Computed properties of Fe4IrRhSi2 (P-4m2)

This crystal was built from Fe4IrNiSi2 (P-4m2) by replacing Ni by Rh.

PBEsol: plane-wave DFT (VASP), gave the structure
HSE06: hybrid DFT (our DFT code), at the PBEsol geometry

Computing times, on virtual CPUs of a shared AMD EPYC server
Method | k-points | One run
PBEsol (VASP) | 10×10×7 | not given
TM (VASP) | 10×10×7 | not given
r2SCAN (our DFT code) | 10×10×7 | 1.9 min on 1 CPU
HSE06 (our DFT code) | 8×8×6 | 74 s on 12 CPUs
PBEsol+DMFT (w2dynamics) | 12×12×8 | not given
One run is the wall time to compute the 8-atom cell from scratch, at fixed geometry with those k-points, plus any analysis of its bands, orbitals and charges, which differs between methods. DMFT's k-points and times are for primitive cells, which can have fewer atoms, and one run covers its bands and all the iterations of its loop.

In a related crystal, the magnetocrystalline anisotropy (positive for an easy axis) still moved with levels on about a quarter more k-points along each axis than its usual fine mesh. The anisotropy is the energy with the spins across an axis, as a mean over such directions, less that with them along it. Here that axis is the crystal's main axis of symmetry. It is the spin-orbit part alone, with no dipolar or shape energy, for a perfectly ordered crystal at 0 K, from the magnetic force theorem on a finer k-mesh than the one listed (in the first method, 16×16×11). In tests on 17 metals, PBEsol gave the measured sign for 16, but came within a factor of two for only 10. HSE06 tends to make a metal's bands too wide and its moments too large, so a GGA is often nearer to measurement. The spins were started parallel, and another order may lie lower.

The crystal is tetragonal (P-4m2). Its primitive cell in POSCAR format:
Fe4IrRhSi2
1.0
4.0692 0 0
0 4.0692 0
0 0 5.7134
Si Fe Rh Ir
2 4 1 1
Direct
0 0.5 0.7524
0.5 0 0.2476
0 0 0
0.5 0.5 0.5
0 0.5 0.2486
0.5 0 0.7514
0.5 0.5 0
0 0 0.5

Method | Formation energy (eV/atom) | Spin moment per atom (μB) | Volume per atom (Å³) | Magnetocrystalline anisotropy (positive for an easy axis), in meV/atom
PBEsol | −0.404 | 1.18 | 11.83 | 0.017
HSE06 | n/a | 1.33 | n/a | n/a

It has no band gap in PBEsol, and the states at the Fermi level are mainly Fe d. It has none in HSE06 either. r2SCAN in our DFT code disagrees on the magnetocrystalline anisotropy (positive for an easy axis), giving 0.117 meV/atom. Dynamical mean-field theory (PBEsol+DMFT in w2dynamics; U = 6.6 eV and J = 0.82 eV on Fe d; U = 4.5 eV and J = 0.67 eV on Rh d) describes the paramagnet at 600 K. Such results depend on U and J. The paramagnet is a bad metal, in which d electrons of Fe scatter too strongly to form quasiparticles, so it has no mass enhancement. It has unscreened d moments of up to 2.6 μB.

At 0 K, the machine-learned potential PET-OMat-S finds no imaginary vibration in a supercell of 64 atoms.